Relaxed structures: ZrTiO4

In ZrTiO4, every Zr atom was replaced by Sn or Hf. Each began in the structure of ZrTiO4, and the atoms and the lattice relaxed within its symmetry.

ZrTiO4 (I-4m2), relaxed in SG4 (VASP):
{"group": "I-4m2", "cell": {"a": 3.888, "c": 10.14}, "sites": [["O", "4e", 0, 0, 0.2862], ["O", "4f", 0, 0.5, 0.5562], ["Ti", "2d", 0, 0.5, 0.75], ["Zr", "2b", 0, 0, 0.5]]}

ZrTiO4 (I-4m2), relaxed in PBEsol+U (Quantum ESPRESSO):
{"group": "I-4m2", "cell": {"a": 3.892, "c": 10.16}, "sites": [["O", "4e", 0, 0, 0.2868], ["O", "4f", 0, 0.5, 0.5561], ["Ti", "2d", 0, 0.5, 0.75], ["Zr", "2b", 0, 0, 0.5]]}

TiSnO4 (I-4m2), relaxed in HSE06 (VASP):
{"group": "I-4m2", "cell": {"a": 3.84, "c": 10.207}, "sites": [["O", "4e", 0, 0, 0.2926], ["O", "4f", 0, 0.5, 0.5556], ["Sn", "2b", 0, 0, 0.5], ["Ti", "2d", 0, 0.5, 0.75]]}

TiSnO4 (I-4m2), relaxed in SG4 (VASP):
{"group": "I-4m2", "cell": {"a": 3.85, "c": 10.278}, "sites": [["O", "4e", 0, 0, 0.2929], ["O", "4f", 0, 0.5, 0.5565], ["Sn", "2b", 0, 0, 0.5], ["Ti", "2d", 0, 0.5, 0.75]]}

TiSnO4 (I-4m2), relaxed in LDA (SIESTA):
{"group": "I-4m2", "cell": {"a": 3.82, "c": 10.355}, "sites": [["O", "4e", 0, 0, 0.2924], ["O", "4f", 0, 0.5, 0.5593], ["Sn", "2b", 0, 0, 0.5], ["Ti", "2d", 0, 0.5, 0.75]]}

HfTiO4 (I-4m2), relaxed in HSE06 (VASP) (doubtful: two programs disagree under PBEsol):
{"group": "I-4m2", "cell": {"a": 3.871, "c": 10.056}, "sites": [["Hf", "2b", 0, 0, 0.5], ["O", "4e", 0, 0, 0.2879], ["O", "4f", 0, 0.5, 0.5548], ["Ti", "2d", 0, 0.5, 0.75]]}

HfTiO4 (I-4m2), relaxed in SG4 (VASP):
{"group": "I-4m2", "cell": {"a": 3.88, "c": 10.023}, "sites": [["Hf", "2b", 0, 0, 0.5], ["O", "4e", 0, 0, 0.2872], ["O", "4f", 0, 0.5, 0.5537], ["Ti", "2d", 0, 0.5, 0.75]]}

HfTiO4 (I-4m2), relaxed in PBEsol+U (Quantum ESPRESSO):
{"group": "I-4m2", "cell": {"a": 3.892, "c": 10.054}, "sites": [["Hf", "2b", 0, 0, 0.5], ["O", "4e", 0, 0, 0.2873], ["O", "4f", 0, 0.5, 0.554], ["Ti", "2d", 0, 0.5, 0.75]]}
